Computed properties of NbVMo2B4 (Amm2)

The starting structure is a calculated one, made by putting other elements into a structure from the Materials Project or the Crystallography Open Database and relaxing it with the learned potential PET-OMat.

Method
The geometry is from r2SCAN (VASP, 520 eV cutoff) under symmetry constraints. Values from the machine-learned potential PET-OMAD-S follow a separate relaxation.

Computing times, on virtual CPUs of a shared AMD EPYC server
Method | k-points | One run
r2SCAN (VASP) | 6×13×13 | 3.5 min on 8 CPUs
r2SCAN-L (VASP) | 6×13×13 | 3 min on 4 CPUs
PET-OMAD-S | n/a | under 1 s on 1 CPU
One run is the wall time to compute the 8-atom cell from scratch, at fixed geometry with those k-points, plus any analysis of its bands, orbitals and charges, which differs between methods.

The density of states is a broadened average over interpolated bands, and can be 20% or more from the value at the Fermi level itself.

Structure
The crystal is orthorhombic (Amm2). Its primitive cell in extended XYZ format, in Å:
8
Lattice="6.1486 0 0 0 1.585 4.2187 0 -1.585 4.2187" pbc="T T T"
B 0 0 5.968
B 3.074 0 5.936
B 1.585 0 4.934
B 4.564 0 4.934
V 3.074 0 0.02
Nb 0 0 0.004
Mo 1.573 0 2.467
Mo 4.576 0 2.467

Stability
At 0 K, PET-OMAD-S finds no imaginary vibration in a supercell of 64 atoms.

Properties
Property | r2SCAN | PET-OMAD-S
Formation energy (eV/atom) | −0.697 | −0.719
Volume per atom (Å³) | 10.28 | 10.11
Bulk modulus (GPa) | n/a | 261
Density of states within 0.4 eV of E_F (states/eV per atom) | 0.40 | n/a

It has no band gap in r2SCAN, and the states at the Fermi level are mainly Mo d and V d.